Crystal record: Mo4SeTe7 (Pm)

Mo4SeTe7 was derived from W4SeTe7 (Pm; itself made from WTe2 by substitution) by replacing W by Mo.

PBE+D3(BJ): plane-wave DFT (VASP), gave the structure
r2SCAN+rVV10: meta-GGA DFT (VASP), at the PBE+D3(BJ) geometry

Computing times, on virtual CPUs of a shared server
Method | k-points | One run
PBE+D3(BJ) (VASP) | 5×9×3 | 3.6 min on 2 CPUs
r2SCAN+rVV10 (VASP) | 5×9×3 | 4.7 min on 6 CPUs
One run is the wall time to compute the 12-atom cell from scratch, at fixed geometry with those k-points, plus any analysis of its bands, orbitals and charges, which differs between methods.

The density of states is a broadened average over interpolated bands, and can be 20% or more from the value at the Fermi level itself.

Property | Method and value
Formation energy (eV/atom) | PBE+D3(BJ) gives −0.272
Volume per atom (Å³) | PBE+D3(BJ) gives 23.70
Density of states within 0.4 eV of E_F (states/eV per atom) | PBE+D3(BJ) gives 0.36, r2SCAN+rVV10 gives 0.31

It has no band gap in PBE+D3(BJ), and the states at the Fermi level are mainly Mo d and Te p.

The crystal is monoclinic (Pm). Its primitive cell in fractional coordinates:
a, b, c = 6.262, 3.442, 13.204 Å; α, β, γ = 90°, 92.14°, 90°
Se 0.6612 0 0.107
Te 0.7905 0.5 0.9003
Te 0.1927 0 0.3976
Te 0.6859 0.5 0.3451
Te 0.2945 0 0.8603
Te 0.8583 0 0.6611
Te 0.1617 0.5 0.1694
Te 0.3539 0.5 0.6128
Mo 0.9531 0.5 0.5119
Mo 0.0392 0 0.0205
Mo 0.417 0.5 0.0091
Mo 0.592 0 0.4954